Relaxed structures: CdSe

Films of CdSe with (10-10) faces were cut to different thicknesses. Each has the bulk's composition, and bare surfaces. The in-plane lattice was held at the bulk's, and all atoms relaxed.

The (10-10) surface of CdSe (P63mc), 7.4 Å film, relaxed in PBEsol:
8
Lattice="4.3019 0 0 0 7.0212 0 0 0 17.96" pbc="T T F"
Se 2.151 4.38 6.222
Cd 2.151 6.712 7.19
Cd 0 3.697 7.534
Se 0 0.996 7.855
Se 0 4.507 10.105
Cd 0 0.186 10.426
Cd 2.151 3.202 10.77
Se 2.151 0.869 11.738

The (10-10) surface of CdSe (P63mc), 18.6 Å film, relaxed in PBEsol:
20
Lattice="4.3019 0 0 0 7.0212 0 0 0 29.1201" pbc="T T F"
Se 2.151 4.264 6.256
Cd 2.151 6.624 7.133
Cd 0 3.628 7.599
Se 0 0.922 7.766
Se 0 4.43 10.148
Cd 0 0.051 10.276
Cd 2.151 3.584 11.406
Se 2.151 0.939 11.495
Se 2.151 4.438 13.903
Cd 2.151 0.053 13.978
Cd 0 3.563 15.142
Se 0 0.927 15.217
Se 0 4.449 17.625
Cd 0 0.074 17.714
Cd 2.151 3.562 18.844
Se 2.151 0.919 18.972
Se 2.151 4.432 21.354
Cd 2.151 0.117 21.521
Cd 0 3.113 21.987
Se 0 0.753 22.864
